Crystal record: NaLuNi2F8 (I422)

The starting structure is that of NaGdCu2F8 (I422), with Cu replaced by Ni, and Gd replaced by Lu.

VASP relaxed the atoms and the lattice in PBE+U, with PBE PAW potentials (F, Na_pv, Ni_pv, Lu_3), a 520 eV cutoff, Gaussian smearing of 0.05 eV, U = 6.2 eV on Ni d and 6×6×6 k-points along the computed cell's own vectors. r2SCAN was run once at that geometry, with no U, from the same starting spins. The spins are collinear and spin–orbit coupling is left out, so no moment has an orbital part. An atom's moment is the part within a sphere round it, so the atoms' moments needn't add up to the cell's. In a test, such moments on V to Ni lay typically 0.2 to 0.4 μB from measured ordered moments. In a test, a search of spin orders like the one below ended with antiparallel spins for three in four known antiferromagnets, and with parallel ones for seven in eight ferromagnets.

Computing times, on virtual CPUs of a shared Intel Xeon server
Method | k-points | Work | Runs | Total CPU time
PBE+U (VASP) | 6×6×6 | 1 cell of 12 atoms, relaxed | 5 | 2.2 h
r2SCAN (VASP) | 6×6×6 | 1 cell of 12 atoms, fixed geometry | 1 | 49 min
A total includes any relaxation, mostly from another method's geometry, and further runs for band edges, spin states, other properties or references, whose cells and meshes can differ.

A machine-learned potential finds that the relaxed structure, once disturbed, distorts and gains about 51 meV per atom or more. With the Lu_3 pseudopotential, Lu's bonds to O and F come out up to about 1% shorter than in all-electron runs with the same functional, and volumes up to 4% smaller. The PBE+U formation energy is against the pure elements, each relaxed by the same method but with no U on Ni. It includes the fitted corrections of Wang et al. (2021) that the Materials Project uses: −0.462 eV for each F and −2.541 eV for each Ni. In a test on known compounds, such values lay typically 0.05 eV per atom from measured enthalpies, and over 0.18 in one case of ten. It doesn't show whether the crystal is stable against other compounds.

The crystal is tetragonal (I422). Its 12-atom cell in fractional coordinates:
a, b, c = 6.394, 6.394, 6.394 Å; α, β, γ = 130.72°, 130.72°, 72.26°
F 0.4159 0.3033 0.4741
F 0.8293 0.9418 0.5259
F 0.3033 0.8293 0.8875
F 0.1707 0.6967 0.1125
F 0.9418 0.4159 0.1125
F 0.5841 0.0582 0.8875
F 0.0582 0.1707 0.4741
F 0.6967 0.5841 0.5259
Na 0.5 0.5 0
Ni 0.75 0.25 0.5
Ni 0.25 0.75 0.5
Lu 0 0 0

Spin moments in μB, in the same order of atoms:
PBE+U: 0.03 0.03 0.03 0.03 0.03 0.03 0.03 0.03 0.00 1.84 1.84 0.01
r2SCAN: 0.04 0.04 0.04 0.04 0.04 0.04 0.04 0.04 0.00 1.77 1.77 0.01

Property | Method and value
Net spin moment of the 12-atom cell | PBE+U gives 4.00 μB, r2SCAN gives 4.00 μB
Formation energy | PBE+U gives −3.112 eV/atom
Volume | PBE+U gives 12.23 Å³ per atom

In PBE+U the state given has parallel spins, and a gap at the computed k-points. Its spins started with sizes of 3 μB on Ni. The crystal was first relaxed from a start with parallel spins, and two other patterns of signs were then tried at that geometry. The first state is the one given. The nearest other had antiparallel spins that cancel, and lay within 1 meV per atom of Ni of it, above or below. So small a difference leaves the true order open. The relaxation kept the symmetry of the atoms and their starting spins. Any distortions of under 0.02 Å were then averaged out.